Relaxed structures: In5P4Sb

In In5P4Sb, every P atom was replaced by N or As. Each began in the structure of In5P4Sb, and the atoms and the lattice relaxed within its symmetry.

In5P4Sb (R3m), relaxed in optB86b-vdW (VASP):
{"group": "R3m", "cell": {"a": 4.273, "c": 52.618}, "sites": [["In", "3a", 0, 0, 0.2024], ["In", "3a", 0, 0, 0.3947], ["In", "3a", 0, 0, 0.6], ["In", "3a", 0, 0, 0.8048], ["In", "3a", 0, 0, 0.9975], ["P", "3a", 0, 0, 0.1535], ["P", "3a", 0, 0, 0.3463], ["P", "3a", 0, 0, 0.5511], ["P", "3a", 0, 0, 0.9487], ["Sb", "3a", 0, 0, 0.751]]}

In5P4Sb (R3m), relaxed in GAM (VASP):
{"group": "R3m", "cell": {"a": 4.312, "c": 53.117}, "sites": [["In", "3a", 0, 0, 0.0028], ["In", "3a", 0, 0, 0.1948], ["In", "3a", 0, 0, 0.4001], ["In", "3a", 0, 0, 0.6057], ["In", "3a", 0, 0, 0.7974], ["P", "3a", 0, 0, 0.0513], ["P", "3a", 0, 0, 0.4487], ["P", "3a", 0, 0, 0.654], ["P", "3a", 0, 0, 0.8461], ["Sb", "3a", 0, 0, 0.2493]]}

In5P4Sb (R3m), relaxed in HSE06 (our DFT code):
{"group": "R3m", "cell": {"a": 4.259, "c": 52.366}, "sites": [["In", "3a", 0, 0, 0.2023], ["In", "3a", 0, 0, 0.395], ["In", "3a", 0, 0, 0.6], ["In", "3a", 0, 0, 0.8046], ["In", "3a", 0, 0, 0.9977], ["P", "3a", 0, 0, 0.1534], ["P", "3a", 0, 0, 0.3464], ["P", "3a", 0, 0, 0.5511], ["P", "3a", 0, 0, 0.9488], ["Sb", "3a", 0, 0, 0.7508]]}

In5N4Sb (R3m), unstable to distortion according to a learned potential, relaxed in r2SCAN (our DFT code):
{"group": "R3m", "cell": {"a": 3.492, "c": 53.168}, "sites": [["In", "3a", 0, 0, 0.0152], ["In", "3a", 0, 0, 0.18], ["In", "3a", 0, 0, 0.4032], ["In", "3a", 0, 0, 0.6266], ["In", "3a", 0, 0, 0.7913], ["N", "3a", 0, 0, 0.0558], ["N", "3a", 0, 0, 0.4438], ["N", "3a", 0, 0, 0.6679], ["N", "3a", 0, 0, 0.8319], ["Sb", "3a", 0, 0, 0.2343]]}

In5N4Sb (R3m), unstable to distortion according to a learned potential, relaxed in PBEsol (our DFT code):
{"group": "R3m", "cell": {"a": 3.481, "c": 52.434}, "sites": [["In", "3a", 0, 0, 0.2083], ["In", "3a", 0, 0, 0.375], ["In", "3a", 0, 0, 0.5971], ["In", "3a", 0, 0, 0.819], ["In", "3a", 0, 0, 0.9857], ["N", "3a", 0, 0, 0.1672], ["N", "3a", 0, 0, 0.3331], ["N", "3a", 0, 0, 0.556], ["N", "3a", 0, 0, 0.9446], ["Sb", "3a", 0, 0, 0.7639]]}

In5N4Sb (R3m), unstable to distortion according to a learned potential, relaxed in GAM (VASP):
{"group": "R3m", "cell": {"a": 3.578, "c": 53.535}, "sites": [["In", "3a", 0, 0, 0.2087], ["In", "3a", 0, 0, 0.3748], ["In", "3a", 0, 0, 0.5972], ["In", "3a", 0, 0, 0.8197], ["In", "3a", 0, 0, 0.9857], ["N", "3a", 0, 0, 0.1674], ["N", "3a", 0, 0, 0.3326], ["N", "3a", 0, 0, 0.5559], ["N", "3a", 0, 0, 0.9444], ["Sb", "3a", 0, 0, 0.7638]]}

In5N4Sb (R3m), unstable to distortion according to a learned potential, relaxed in HSE06 (our DFT code):
{"group": "R3m", "cell": {"a": 3.485, "c": 52.768}, "sites": [["In", "3a", 0, 0, 0.2086], ["In", "3a", 0, 0, 0.374], ["In", "3a", 0, 0, 0.5969], ["In", "3a", 0, 0, 0.8198], ["In", "3a", 0, 0, 0.9851], ["N", "3a", 0, 0, 0.1678], ["N", "3a", 0, 0, 0.3324], ["N", "3a", 0, 0, 0.5561], ["N", "3a", 0, 0, 0.9443], ["Sb", "3a", 0, 0, 0.765]]}

In5As4Sb (R3m), relaxed in optB86b-vdW (VASP):
{"group": "R3m", "cell": {"a": 4.405, "c": 54.019}, "sites": [["As", "3a", 0, 0, 0.0509], ["As", "3a", 0, 0, 0.4493], ["As", "3a", 0, 0, 0.6524], ["As", "3a", 0, 0, 0.8477], ["In", "3a", 0, 0, 0.0016], ["In", "3a", 0, 0, 0.1969], ["In", "3a", 0, 0, 0.4], ["In", "3a", 0, 0, 0.6034], ["In", "3a", 0, 0, 0.7984], ["Sb", "3a", 0, 0, 0.2495]]}

In5As4Sb (R3m), held on the lattice of In5P4Sb, relaxed in r2SCAN (our DFT code):
{"group": "R3m", "cell": {"a": 4.263, "c": 52.448}, "sites": [["As", "3a", 0, 0, 0.1524], ["As", "3a", 0, 0, 0.3474], ["As", "3a", 0, 0, 0.5507], ["As", "3a", 0, 0, 0.9491], ["In", "3a", 0, 0, 0.2017], ["In", "3a", 0, 0, 0.3964], ["In", "3a", 0, 0, 0.6], ["In", "3a", 0, 0, 0.8032], ["In", "3a", 0, 0, 0.9984], ["Sb", "3a", 0, 0, 0.7508]]}

In5As4Sb (R3m), held on the lattice of In5P4Sb, relaxed in PBEsol (our DFT code):
{"group": "R3m", "cell": {"a": 4.241, "c": 52.197}, "sites": [["As", "3a", 0, 0, 0.0509], ["As", "3a", 0, 0, 0.4493], ["As", "3a", 0, 0, 0.6526], ["As", "3a", 0, 0, 0.8477], ["In", "3a", 0, 0, 0.0016], ["In", "3a", 0, 0, 0.1968], ["In", "3a", 0, 0, 0.4], ["In", "3a", 0, 0, 0.6036], ["In", "3a", 0, 0, 0.7983], ["Sb", "3a", 0, 0, 0.2491]]}

In5As4Sb (R3m), held on the lattice of In5P4Sb, relaxed in GAM (VASP):
{"group": "R3m", "cell": {"a": 4.312, "c": 53.119}, "sites": [["As", "3a", 0, 0, 0.0508], ["As", "3a", 0, 0, 0.4492], ["As", "3a", 0, 0, 0.6525], ["As", "3a", 0, 0, 0.8477], ["In", "3a", 0, 0, 0.0016], ["In", "3a", 0, 0, 0.1969], ["In", "3a", 0, 0, 0.4], ["In", "3a", 0, 0, 0.6035], ["In", "3a", 0, 0, 0.7984], ["Sb", "3a", 0, 0, 0.2493]]}

In5As4Sb (R3m), held on the lattice of In5P4Sb, relaxed in HSE06 (our DFT code):
{"group": "R3m", "cell": {"a": 4.258, "c": 52.367}, "sites": [["As", "3a", 0, 0, 0.1523], ["As", "3a", 0, 0, 0.3475], ["As", "3a", 0, 0, 0.5507], ["As", "3a", 0, 0, 0.9491], ["In", "3a", 0, 0, 0.2016], ["In", "3a", 0, 0, 0.3965], ["In", "3a", 0, 0, 0.6], ["In", "3a", 0, 0, 0.8031], ["In", "3a", 0, 0, 0.9984], ["Sb", "3a", 0, 0, 0.7507]]}
